Computed properties of NbCoPt (Imm2)

This crystal was derived from MoCoPt (Imm2) by replacing Mo by Nb.

Method
Structure relaxed by PBEsol in our DFT code. Relaxed separately: r2SCAN (our DFT code).

Computing times, on virtual CPUs of a shared AMD EPYC server
Method | k-points | One run
PBEsol (our DFT code) | 15×15×15 | 90 s on 1 CPU
r2SCAN (our DFT code) | 15×15×15 | 67 s on 1 CPU
RPA@PBEsol (VASP) | n/a | not given
PBEsol+DMFT (w2dynamics) | 16×16×16 | not given
One run is the wall time to compute the 3-atom cell from scratch, at fixed geometry with those k-points, plus any analysis of its bands, orbitals and charges, which differs between methods. The RPA's time for a cell covers about twenty starts of its program, on the primitive cell and several k-meshes, which count as one run. DMFT's k-points and times are for primitive cells, which can have fewer atoms, and one run covers its bands and all the iterations of its loop.

The properties listed below are for a state with no moment on Co. The Fermi velocity is from interpolated bands, which at times puts it 10 to 20% too low. The density of states is a broadened average over interpolated bands, and can be 20% or more from the value at the Fermi level itself.

Properties
Property | Method and value
Formation energy (eV/atom) | PBEsol gives −0.363, r2SCAN gives −0.283
Volume per atom (Å³) | PBEsol gives 14.09, r2SCAN gives 14.35
Bulk modulus (GPa) | PBEsol gives 254, r2SCAN gives 240
Density of states at E_F (states/eV per atom) | PBEsol gives 1.07, r2SCAN gives 0.86
Shear modulus (GPa) | PBEsol gives 85, r2SCAN gives 72
Debye temperature from elasticity (K) | PBEsol gives 347, r2SCAN gives 320
Highest phonon at Γ (cm⁻¹) | PBEsol gives 215, r2SCAN gives 212
Mean Fermi velocity (10⁵ m/s) | PBEsol gives 2.9, r2SCAN gives 3.2

It has no band gap in PBEsol. The hybrid HSE06 in our DFT code has no result, as it relaxes the crystal to another structure. The machine-learned potential SevenNet-l3i5 has no result, as it relaxes the parent to another structure. Dynamical mean-field theory (PBEsol+DMFT in w2dynamics; U = 7.3 eV and J = 0.88 eV on Co d; U = 3 eV and J = 0.48 eV on Nb d) describes the paramagnet at 600 K. Such results depend on U and J. The paramagnet is a Fermi liquid. It has a mass enhancement of 1.6 and no large unscreened d moment.

Stability
At 0 K, PBEsol finds no imaginary vibration at the zone centre. The RPA's numerical error is about 5 meV per atom in a crystal with a clear gap and 15 in one without (40 in a magnetic metal), or at times three times that, so it doesn't resolve smaller differences. Its formation energies count from magnetic elements whose own energies can be 0.1 to 0.2 eV per atom off. In RPA@PBEsol (VASP), at the PBEsol geometry and so with some strain energy, this crystal's formation energy from the elements is −0.339 eV/atom.

Structure
The crystal is orthorhombic (Imm2). Its primitive cell in POSCAR format:
NbCoPt
1.0
-2.7583 0 0
0 3.6724 0
1.3791 -1.8362 -4.1719
Co Nb Pt
1 1 1
Direct
0.6545 0.6545 0.3089
0.9996 0.9996 0.9992
0.3199 0.3199 0.6397